Nb2Cr (I4/mcm)

Nb2Cr was modelled from Nb2Fe (I4/mcm) by replacing Fe by Cr.

The geometry is from r2SCAN (our DFT code, 500 eV cutoff) under symmetry constraints. Values from the hybrid HSE06 (our DFT code), PBEsol (our DFT code) and the machine-learned potential MACE-MPA-0 follow a separate relaxation.

Computing times, on virtual CPUs of a shared AMD EPYC server
Method | k-points | One run
r2SCAN (our DFT code) | 10×10×10 | 50 s on 1 CPU
PBEsol (our DFT code) | 10×10×10 | 29 s on 1 CPU
r2SCAN+SOC (VASP) | 10×10×10 | not given
r2SCAN+rVV10 (our DFT code) | 10×10×10 | 41 s on 2 CPUs
OFR2 (VASP) | 10×10×10 | not given
HSE06 (our DFT code) | 8×8×8 | 37 s on 6 CPUs
HISS (our DFT code) | 8×8×8 | 47 s on 6 CPUs
MACE-MPA-0 | n/a | under 1 s on 1 CPU
One run is the wall time to compute the 6-atom cell from scratch, at fixed geometry with those k-points, plus any analysis of its bands, orbitals and charges, which differs between methods.

The properties listed below are for a state with no moment on Cr. HSE06 tends to make a metal's bands too wide and its moments too large, so a GGA is often nearer to measurement. The density of states is a broadened average over interpolated bands, and can be 20% or more from the value at the Fermi level itself.

The crystal is tetragonal (I4/mcm). Its primitive cell in POSCAR format:
Nb2Cr
1.0
-3.0965 3.0965 2.5708
3.0965 -3.0965 2.5708
3.0965 3.0965 -2.5708
Cr Nb
2 4
Direct
0.25 0.25 0
0.75 0.75 0
0.6647 0.1647 0.8293
0.3353 0.8353 0.1707
0.1647 0.3353 0.5
0.8353 0.6647 0.5

At 0 K, r2SCAN finds it unstable, with imaginary vibration at the zone centre (down to 90i cm⁻¹). In r2SCAN it is unstable against its elements.

Property | Method and value
Formation energy (eV/atom) | r2SCAN gives 0.326, HSE06 gives 0.614, PBEsol gives 0.230, MACE-MPA-0 gives 0.157
Volume per atom (Å³) | r2SCAN gives 16.43, HSE06 gives 16.24, PBEsol gives 16.01, MACE-MPA-0 gives 16.47
Bulk modulus (GPa) | HSE06 gives 198, PBEsol gives 189, MACE-MPA-0 gives 174
Density of states at E_F (states/eV per atom) | r2SCAN gives 1.16, HSE06 gives 0.79, PBEsol gives 1.29
Shear modulus (GPa) | HSE06 gives 34, PBEsol gives 30, MACE-MPA-0 gives 45
Debye temperature from elasticity (K) | HSE06 gives 271, PBEsol gives 255, MACE-MPA-0 gives 315

It has no band gap in r2SCAN, and the states at the Fermi level are mainly Nb d and Cr d. It has none in HSE06 or HISS either.